Relaxed structures: Ga3Al5N8

The Al and Ga atoms of Ga3Al5N8 were arranged in different patterns on the sites that they share. All patterns used one cell of 16 atoms with 8 of these sites, and the atoms and the lattice relaxed.

Ga3Al5N8 (P3m1), P3m1 order with 25% unlike pairs, relaxed in PBEsol (VASP):
{"group": "P3m1", "cell": {"a": 3.138, "c": 20.262}, "sites": [["Al", "1b", "1/3", "2/3", 0.0038], ["Al", "1b", "1/3", "2/3", 0.2491], ["Al", "1c", "2/3", "1/3", 0.1265], ["Al", "1c", "2/3", "1/3", 0.3717], ["Al", "1c", "2/3", "1/3", 0.6233], ["Ga", "1b", "1/3", "2/3", 0.4981], ["Ga", "1b", "1/3", "2/3", 0.7496], ["Ga", "1c", "2/3", "1/3", 0.8783], ["N", "1b", "1/3", "2/3", 0.0975], ["N", "1b", "1/3", "2/3", 0.3428], ["N", "1b", "1/3", "2/3", 0.5949], ["N", "1b", "1/3", "2/3", 0.8462], ["N", "1c", "2/3", "1/3", 0.2202], ["N", "1c", "2/3", "1/3", 0.4655], ["N", "1c", "2/3", "1/3", 0.7172], ["N", "1c", "2/3", "1/3", 0.9753]]}

Ga3Al5N8 (P3m1), P3m1 order with 38% unlike pairs, relaxed in PBEsol (VASP):
{"group": "P3m1", "cell": {"a": 3.138, "c": 20.272}, "sites": [["Al", "1b", "1/3", "2/3", 0.2504], ["Al", "1c", "2/3", "1/3", 0.1277], ["Al", "1c", "2/3", "1/3", 0.3729], ["Al", "1c", "2/3", "1/3", 0.6244], ["Al", "1c", "2/3", "1/3", 0.876], ["Ga", "1b", "1/3", "2/3", 0.0024], ["Ga", "1b", "1/3", "2/3", 0.4992], ["Ga", "1b", "1/3", "2/3", 0.7508], ["N", "1b", "1/3", "2/3", 0.0992], ["N", "1b", "1/3", "2/3", 0.344], ["N", "1b", "1/3", "2/3", 0.596], ["N", "1b", "1/3", "2/3", 0.8476], ["N", "1c", "2/3", "1/3", 0.2214], ["N", "1c", "2/3", "1/3", 0.4666], ["N", "1c", "2/3", "1/3", 0.7182], ["N", "1c", "2/3", "1/3", 0.9697]]}

Ga3Al5N8 (P3m1), P3m1 order with 12% unlike pairs, relaxed in PBEsol (VASP):
{"group": "P3m1", "cell": {"a": 3.139, "c": 20.251}, "sites": [["Al", "1b", "1/3", "2/3", 0.2527], ["Al", "1b", "1/3", "2/3", 0.498], ["Al", "1c", "2/3", "1/3", 0.1299], ["Al", "1c", "2/3", "1/3", 0.3754], ["Al", "1c", "2/3", "1/3", 0.6206], ["Ga", "1b", "1/3", "2/3", 0.0044], ["Ga", "1b", "1/3", "2/3", 0.7469], ["Ga", "1c", "2/3", "1/3", 0.8755], ["N", "1b", "1/3", "2/3", 0.1014], ["N", "1b", "1/3", "2/3", 0.3464], ["N", "1b", "1/3", "2/3", 0.5918], ["N", "1b", "1/3", "2/3", 0.8436], ["N", "1c", "2/3", "1/3", 0.2237], ["N", "1c", "2/3", "1/3", 0.4691], ["N", "1c", "2/3", "1/3", 0.7145], ["N", "1c", "2/3", "1/3", 0.9723]]}
